Relaxed structures: AgC6F5

The amount of B in AgC6F5 was varied, by putting it in place of one C atom (site 1 of 4) in cells of 48 and 24 atoms. In each cell the atoms and the lattice relaxed.

AgC6F5 (Cmcm), relaxed in rVV10 (our DFT code) (doubtful: two programs disagree under rVV10):
{"group": "Cmcm", "cell": {"a": 9.814, "b": 11.339, "c": 5.605}, "sites": [["Ag", "4a", 0, 0, 0], ["C", "4c", 0, 0.1516, 0.75], ["C", "4c", 0, 0.4023, 0.75], ["C", "8g", 0.1206, 0.2181, 0.75], ["C", "8g", 0.1229, 0.3407, 0.75], ["F", "4c", 0, 0.4787, 0.25], ["F", "8g", 0.2419, 0.4014, 0.75], ["F", "8g", 0.2443, 0.1628, 0.75]]}

AgC6F5 (Cmcm), relaxed in r2SCAN+D3(BJ) (our DFT code) (doubtful: two programs disagree under rVV10):
{"group": "Cmcm", "cell": {"a": 9.77, "b": 11.318, "c": 5.549}, "sites": [["Ag", "4a", 0, 0, 0], ["C", "4c", 0, 0.1497, 0.75], ["C", "4c", 0, 0.3995, 0.75], ["C", "8g", 0.1204, 0.2161, 0.75], ["C", "8g", 0.1227, 0.3382, 0.75], ["F", "4c", 0, 0.4831, 0.25], ["F", "8g", 0.2406, 0.3982, 0.75], ["F", "8g", 0.2427, 0.1614, 0.75]]}

AgC6F5 (Cmcm), relaxed in r2SCAN+rVV10 (our DFT code):
{"group": "Cmcm", "cell": {"a": 9.673, "b": 11.274, "c": 5.519}, "sites": [["Ag", "4a", 0, 0, 0], ["C", "4c", 0, 0.1503, 0.75], ["C", "4c", 0, 0.4009, 0.75], ["C", "8g", 0.1216, 0.2169, 0.75], ["C", "8g", 0.1239, 0.3394, 0.75], ["F", "4c", 0, 0.4811, 0.25], ["F", "8g", 0.2431, 0.3998, 0.75], ["F", "8g", 0.2452, 0.1619, 0.75]]}

AgC6F5 (Cmcm), relaxed in LDA (SIESTA):
{"group": "Cmcm", "cell": {"a": 9.464, "b": 11.144, "c": 5.425}, "sites": [["Ag", "4a", 0, 0, 0], ["C", "4c", 0, 0.148, 0.75], ["C", "4c", 0, 0.4063, 0.75], ["C", "8g", 0.1261, 0.2167, 0.75], ["C", "8g", 0.1287, 0.3429, 0.75], ["F", "4c", 0, 0.4738, 0.25], ["F", "8g", 0.247, 0.3388, 0.25], ["F", "8g", 0.2491, 0.0961, 0.25]]}

B substituting for C (site 1 of 4) in AgC6F5 (Cmcm), 4.17% B, spin-polarized, relaxed in HSE06+D3 (VASP):
{"group": "Imm2", "cell": {"a": 10.126, "b": 11.264, "c": 11.387}, "sites": [["Ag", "4d", 0, 0.119, 0.011], ["Ag", "4d", 0, 0.3739, 0.9991], ["B", "2a", 0, 0, 0.8536], ["C", "2a", 0, 0, 0.6001], ["C", "2b", 0, 0.5, 0.6031], ["C", "2b", 0, 0.5, 0.8511], ["C", "4c", 0.1159, 0.5, 0.7851], ["C", "4c", 0.1181, 0.5, 0.6639], ["C", "4c", 0.122, 0, 0.6585], ["C", "4c", 0.1259, 0, 0.7782], ["C", "4d", 0, 0.2504, 0.3994], ["C", "4d", 0, 0.2572, 0.1519], ["C", "8e", 0.1159, 0.2547, 0.2175], ["C", "8e", 0.1183, 0.2516, 0.3387], ["F", "2a", 0, 0, 0.484], ["F", "2b", 0, 0.5, 0.4863], ["F", "4c", 0.2307, 0, 0.592], ["F", "4c", 0.2318, 0.5, 0.6043], ["F", "4c", 0.2341, 0.5, 0.8389], ["F", "4c", 0.2468, 0, 0.8269], ["F", "4d", 0, 0.2481, 0.5163], ["F", "8e", 0.232, 0.2503, 0.3982], ["F", "8e", 0.2339, 0.2556, 0.1632]]}

B substituting for C (site 1 of 4) in AgC6F5 (Cmcm), 4.17% B, spin-polarized, relaxed in rVV10 (our DFT code):
{"group": "Imm2", "cell": {"a": 9.943, "b": 11.135, "c": 11.349}, "sites": [["Ag", "4d", 0, 0.1204, 0.009], ["Ag", "4d", 0, 0.3738, 0.9988], ["B", "2a", 0, 0, 0.8503], ["C", "2a", 0, 0, 0.5944], ["C", "2b", 0, 0.5, 0.5966], ["C", "2b", 0, 0.5, 0.8472], ["C", "4c", 0.1191, 0.5, 0.7806], ["C", "4c", 0.1213, 0.5, 0.6581], ["C", "4c", 0.1248, 0, 0.6535], ["C", "4c", 0.1287, 0, 0.7747], ["C", "4d", 0, 0.2501, 0.4057], ["C", "4d", 0, 0.2582, 0.1557], ["C", "8e", 0.1191, 0.2551, 0.2218], ["C", "8e", 0.1214, 0.2513, 0.3443], ["F", "2a", 0, 0, 0.4762], ["F", "2b", 0, 0.5, 0.4778], ["F", "4c", 0.2374, 0, 0.5859], ["F", "4c", 0.2385, 0.5, 0.5972], ["F", "4c", 0.2412, 0.5, 0.8355], ["F", "4c", 0.246, 0.5, 0.3241], ["F", "4d", 0, 0.2476, 0.5247], ["F", "8e", 0.2388, 0.2498, 0.4051], ["F", "8e", 0.241, 0.256, 0.1664]]}

B substituting for C (site 1 of 4) in AgC6F5 (Cmcm), 4.17% B, spin-polarized, relaxed in r2SCAN+D3(BJ) (our DFT code):
{"group": "Imm2", "cell": {"a": 9.897, "b": 11.023, "c": 11.357}, "sites": [["Ag", "4d", 0, 0.1198, 0.0099], ["Ag", "4d", 0, 0.3738, 0.999], ["B", "2a", 0, 0, 0.8525], ["C", "2a", 0, 0, 0.5979], ["C", "2b", 0, 0.5, 0.6008], ["C", "2b", 0, 0.5, 0.8498], ["C", "4c", 0.1189, 0.5, 0.7835], ["C", "4c", 0.1212, 0.5, 0.6619], ["C", "4c", 0.1248, 0, 0.6565], ["C", "4c", 0.1289, 0, 0.7768], ["C", "4d", 0, 0.2502, 0.4018], ["C", "4d", 0, 0.2579, 0.1533], ["C", "8e", 0.1189, 0.2549, 0.2192], ["C", "8e", 0.1213, 0.2514, 0.3409], ["F", "2a", 0, 0, 0.4816], ["F", "2b", 0, 0.5, 0.4839], ["F", "4c", 0.2361, 0, 0.5897], ["F", "4c", 0.2373, 0.5, 0.602], ["F", "4c", 0.2396, 0.5, 0.8377], ["F", "4c", 0.2472, 0.5, 0.3253], ["F", "4d", 0, 0.2479, 0.5189], ["F", "8e", 0.2375, 0.25, 0.4007], ["F", "8e", 0.2394, 0.2559, 0.1646]]}

B substituting for C (site 1 of 4) in AgC6F5 (Cmcm), 4.17% B, spin-polarized, relaxed in r2SCAN+rVV10 (our DFT code):
{"group": "Imm2", "cell": {"a": 9.815, "b": 10.964, "c": 11.295}, "sites": [["Ag", "4d", 0, 0.1201, 0.01], ["Ag", "4d", 0, 0.3738, 0.9989], ["B", "2a", 0, 0, 0.8517], ["C", "2a", 0, 0, 0.5959], ["C", "2b", 0, 0.5, 0.5985], ["C", "2b", 0, 0.5, 0.8487], ["C", "4c", 0.1199, 0.5, 0.7822], ["C", "4c", 0.1222, 0.5, 0.6599], ["C", "4c", 0.1258, 0, 0.6548], ["C", "4c", 0.1299, 0, 0.7757], ["C", "4d", 0, 0.25, 0.4039], ["C", "4d", 0, 0.258, 0.1543], ["C", "8e", 0.1199, 0.2549, 0.2204], ["C", "8e", 0.1223, 0.2512, 0.3427], ["F", "2a", 0, 0, 0.4788], ["F", "2b", 0, 0.5, 0.4809], ["F", "4c", 0.2382, 0, 0.5874], ["F", "4c", 0.2393, 0.5, 0.5994], ["F", "4c", 0.2419, 0.5, 0.8366], ["F", "4c", 0.2448, 0.5, 0.3246], ["F", "4d", 0, 0.2477, 0.5218], ["F", "8e", 0.2396, 0.2499, 0.403], ["F", "8e", 0.2416, 0.2558, 0.1654]]}

B substituting for C (site 1 of 4) in AgC6F5 (Cmcm), 4.17% B, spin-polarized, relaxed in LDA (SIESTA):
{"group": "Imm2", "cell": {"a": 9.616, "b": 10.754, "c": 11.134}, "sites": [["Ag", "4d", 0, 0.1212, 0.0107], ["Ag", "4d", 0, 0.3738, 0.9978], ["B", "2a", 0, 0, 0.8538], ["C", "2a", 0, 0, 0.5905], ["C", "2b", 0, 0.5, 0.5909], ["C", "2b", 0, 0.5, 0.8494], ["C", "4c", 0.1242, 0.5, 0.7805], ["C", "4c", 0.1267, 0.5, 0.6542], ["C", "4c", 0.1301, 0, 0.6512], ["C", "4c", 0.1337, 0, 0.7764], ["C", "4d", 0, 0.2495, 0.4106], ["C", "4d", 0, 0.2591, 0.1526], ["C", "8e", 0.1242, 0.2554, 0.2211], ["C", "8e", 0.1269, 0.251, 0.3474], ["F", "2a", 0, 0, 0.4708], ["F", "2b", 0, 0.5, 0.4711], ["F", "4c", 0.2375, 0.5, 0.3256], ["F", "4c", 0.2455, 0, 0.5829], ["F", "4c", 0.2466, 0.5, 0.5928], ["F", "4c", 0.2492, 0.5, 0.8356], ["F", "4d", 0, 0.2468, 0.5307], ["F", "8e", 0.247, 0.2492, 0.4084], ["F", "8e", 0.2489, 0.2563, 0.1655]]}

B substituting for C (site 1 of 4) in AgC6F5 (Cmcm), 8.33% B, spin-polarized, relaxed in HSE06+D3 (VASP) (doubtful: two programs disagree under rVV10):
24
Lattice="0 0 5.5988 5.1155 -5.7295 0 5.1155 5.7295 0" pbc="T T T"
F 2.369 -1.911 1.4
F 7.862 -1.911 1.4
F 5.116 -0.206 1.4
F 2.766 1.137 1.4
C 5.116 1.128 1.4
F 7.465 1.137 1.4
C 3.916 1.817 1.4
C 6.315 1.817 1.4
C 3.942 3.198 1.4
C 6.29 3.198 1.4
C 5.116 3.944 1.4
Ag 5.116 5.614 2.859
B 5.116 -4.039 4.199
C 3.84 -3.177 4.199
C 6.391 -3.177 4.199
C 3.88 -1.815 4.199
C 6.351 -1.815 4.199
C 5.116 -1.152 4.199
F 2.781 -1.054 4.199
F 7.45 -1.054 4.199
F 5.116 0.17 4.199
F 2.5 1.999 4.199
F 7.731 1.999 4.199
Ag 5.116 5.614 5.539

B substituting for C (site 1 of 4) in AgC6F5 (Cmcm), 8.33% B, spin-polarized, relaxed in rVV10 (our DFT code) (doubtful: two programs disagree under rVV10):
24
Lattice="0 0 5.5001 5.0304 -5.6841 0 5.0304 5.6841 0" pbc="T T T"
F 2.394 -1.944 1.375
F 7.666 -1.944 1.375
F 5.03 -0.331 1.375
F 2.657 1.024 1.375
C 5.03 1.022 1.375
F 7.404 1.024 1.375
C 3.821 1.716 1.375
C 6.24 1.716 1.375
C 3.847 3.107 1.375
C 6.214 3.107 1.375
C 5.03 3.857 1.375
Ag 5.03 5.618 2.776
B 5.03 -3.961 4.125
C 3.75 -3.1 4.125
C 6.31 -3.1 4.125
C 3.79 -1.724 4.125
C 6.271 -1.724 4.125
C 5.03 -1.055 4.125
F 2.672 -0.953 4.125
F 7.389 -0.953 4.125
F 5.03 0.286 4.125
F 2.527 2.029 4.125
F 7.533 2.029 4.125
Ag 5.03 5.618 5.474

B substituting for C (site 1 of 4) in AgC6F5 (Cmcm), 8.33% B, spin-polarized, relaxed in r2SCAN+D3(BJ) (our DFT code) (doubtful: two programs disagree under rVV10):
24
Lattice="0 0 5.4866 4.998 -5.7012 0 4.998 5.7012 0" pbc="T T T"
F 2.369 -1.918 1.372
F 7.627 -1.918 1.372
F 4.998 -0.244 1.372
F 2.648 1.097 1.372
C 4.998 1.088 1.372
F 7.348 1.097 1.372
C 3.796 1.778 1.372
C 6.2 1.778 1.372
C 3.821 3.161 1.372
C 6.175 3.161 1.372
C 4.998 3.907 1.372
Ag 4.998 5.596 2.794
B 4.998 -4.005 4.115
C 3.722 -3.144 4.115
C 6.274 -3.144 4.115
C 3.762 -1.779 4.115
C 6.234 -1.779 4.115
C 4.998 -1.114 4.115
F 2.663 -1.017 4.115
F 7.333 -1.017 4.115
F 4.998 0.206 4.115
F 2.503 2.007 4.115
F 7.493 2.007 4.115
Ag 4.998 5.596 5.436

B substituting for C (site 1 of 4) in AgC6F5 (Cmcm), 8.33% B, spin-polarized, relaxed in r2SCAN+rVV10 (our DFT code):
24
Lattice="0 0 5.4564 4.9581 -5.6699 0 4.9581 5.6699 0" pbc="T T T"
F 2.371 -1.918 1.364
F 7.545 -1.918 1.364
F 4.958 -0.277 1.364
F 2.607 1.064 1.364
C 4.958 1.057 1.364
F 7.31 1.064 1.364
C 3.756 1.746 1.364
C 6.16 1.746 1.364
C 3.781 3.129 1.364
C 6.135 3.129 1.364
C 4.958 3.874 1.364
Ag 4.958 5.566 2.775
B 4.958 -3.972 4.092
C 3.682 -3.113 4.092
C 6.234 -3.113 4.092
C 3.722 -1.747 4.092
C 6.194 -1.747 4.092
C 4.958 -1.083 4.092
F 2.623 -0.983 4.092
F 7.293 -0.983 4.092
F 4.958 0.238 4.092
F 2.506 2.007 4.092
F 7.41 2.007 4.092
Ag 4.958 5.566 5.41

B substituting for C (site 1 of 4) in AgC6F5 (Cmcm), 8.33% B, spin-polarized, relaxed in LDA (SIESTA):
24
Lattice="0 0 5.3131 4.8668 -5.5726 0 4.8668 5.5726 0" pbc="T T T"
F 2.392 -1.905 1.328
F 7.342 -1.905 1.328
F 4.867 -0.4 1.328
C 4.867 0.938 1.328
F 2.493 0.959 1.328
F 7.241 0.959 1.328
C 3.645 1.64 1.328
C 6.089 1.64 1.328
C 3.673 3.047 1.328
C 6.061 3.047 1.328
C 4.867 3.809 1.328
Ag 4.867 5.498 2.677
B 4.867 -3.905 3.985
C 3.58 -3.04 3.985
C 6.154 -3.04 3.985
C 3.614 -1.646 3.985
C 6.119 -1.646 3.985
C 4.867 -0.974 3.985
F 2.509 -0.882 3.985
F 7.224 -0.882 3.985
F 4.867 0.357 3.985
F 2.526 1.988 3.985
F 7.207 1.988 3.985
Ag 4.867 5.498 5.293
